Rb2HgBr2I2 (Ama2)

Rb2HgBr2I2 was modelled from Rb2CdBr2I2 (Ama2) by replacing Cd by Hg.

Method
We optimised the atoms and lattice with plane-wave PBEsol in VASP, keeping the symmetry. We then ran the hybrid HSE06@PBE (GPAW) on the result. For comparison we relaxed it with the machine-learned potential PET-OMAD-S.

Computing times, on virtual CPUs of a shared server
Method | k-points | One run
PBEsol (VASP) | 2×4×4 | not given
rSCAN (GPAW) | 2×4×4 | 11 min on 8 CPUs
HSE06@PBE (GPAW) | 1×2×2 | 76 s on 4 CPUs
PET-OMAD-S | n/a | under 1 s on 1 CPU
One run is the wall time to compute the 14-atom cell from scratch, at fixed geometry with those k-points, plus any analysis of its bands, orbitals and charges, which differs between methods.

Spin-orbit coupling is left out of the properties listed below, though the crystal holds Hg and I. The formation energy's elemental references include the Br2 molecule and the I2 molecule.

Structure
The crystal is orthorhombic (Ama2). Its primitive cell in extended XYZ format, in Å:
14
Lattice="11.5798 0 0 0 5.8153 4.1968 0 -5.8153 4.1968" pbc="T T T"
Br 2.895 0.887 3.666
Br 8.685 -0.887 3.666
Br 2.895 -0.814 7.037
Br 8.685 0.814 7.037
Rb 5.79 0 5.186
Rb 0 0 5.186
Rb 2.895 -3.716 4.778
Rb 8.685 3.716 4.778
Hg 2.895 3.288 4.885
Hg 8.685 -3.288 4.885
I 5.218 -2.367 2.202
I 6.362 2.367 2.202
I 0.572 -2.367 2.202
I 11.008 2.367 2.202

Properties
Property | PBEsol | HSE06@PBE | PET-OMAD-S
Band gap (eV) | 2.49 | 3.56 | n/a
Formation energy (eV/atom) | −1.269 | n/a | −1.240
Volume per atom (Å³) | 40.37 | n/a | 40.19
Harmonic-mean electron mass (m_e) | 0.516 | n/a | n/a

In PBEsol the gap is direct; the valence edge is mainly I p and Br p; the conduction edge is mainly Hg s, I p and Br p. Local-orbital RPBE in the program SIESTA disagrees on the volume per atom, giving 48.42 Å³.

Stability
At 0 K, local-orbital RPBE in the program SIESTA finds no imaginary vibration at the zone centre, though PET-OMAD-S finds almost no stiffness against one strain.